Computed properties of BaSr2Ga3 (P-1)

This crystal was built from BaGa (R-3m) by replacing 66.7% of the Ba by Sr in an ordered pattern.

Structure relaxed by r2SCAN in our DFT code. Relaxed separately: PBEsol (our DFT code), the machine-learned potential PET-OMAD-S and SOGGA11 (VASP).

Computing times, on virtual CPUs of a shared AMD EPYC server
Method | k-points | One run
r2SCAN (our DFT code) | 4×4×3 | 2.8 min on 1 CPU
r2SCAN (GPAW) | 4×4×3 | not given
PBEsol (our DFT code) | 4×4×3 | 75 s on 1 CPU
SOGGA11 (VASP) | 4×4×3 | not given
r2SCAN+SOC (our DFT code) | 4×4×3 | 1.7 min on 4 CPUs
HSE06 (VASP) | 2×2×2 | not given
PET-OMAD-S | n/a | under 1 s on 1 CPU
One run is the wall time to compute the 12-atom cell from scratch, at fixed geometry with those k-points, plus any analysis of its bands, orbitals and charges, which differs between methods.

SOGGA11 is a GGA of the Minnesota family, which keeps the gradient expansion to second order and was otherwise fitted to molecules.

Property | Method and value
Formation energy (eV/atom) | r2SCAN gives −0.477, PBEsol gives −0.406, PET-OMAD-S gives −0.413, SOGGA11 gives −0.508
Volume per atom (Å³) | r2SCAN gives 35.89, PBEsol gives 34.32, PET-OMAD-S gives 34.92, SOGGA11 gives 40.92
Bulk modulus (GPa) | PBEsol gives 23, PET-OMAD-S gives 26
Shear modulus (GPa) | PBEsol gives 14, PET-OMAD-S gives 25
Debye temperature from elasticity (K) | PBEsol gives 183, PET-OMAD-S gives 244

It has no band gap in r2SCAN. The hybrid B1WC in the program VASP has no result, as it ends with partly filled bands, in which exact exchange at long range can trap a run.

At 0 K, r2SCAN finds no imaginary vibration at the zone centre.

data_BaSr2Ga3
_symmetry_space_group_name_H-M 'P-1'
_symmetry_Int_Tables_number 2
_cell_length_a 7.571
_cell_length_b 7.586
_cell_length_c 8.981
_cell_angle_alpha 74.11
_cell_angle_beta 82.25
_cell_angle_gamma 60.24
loop_
_atom_site_label
_atom_site_fract_x
_atom_site_fract_y
_atom_site_fract_z
Ga1 0.1671 0.4966 0.0084
Ga2 0.501 0.832 0.0034
Ga3 0.8348 0.1643 0.0049
Ba1 0.1705 0.254 0.7196
Sr1 0.5035 0.4161 0.2583
Sr2 0.167 0.0794 0.259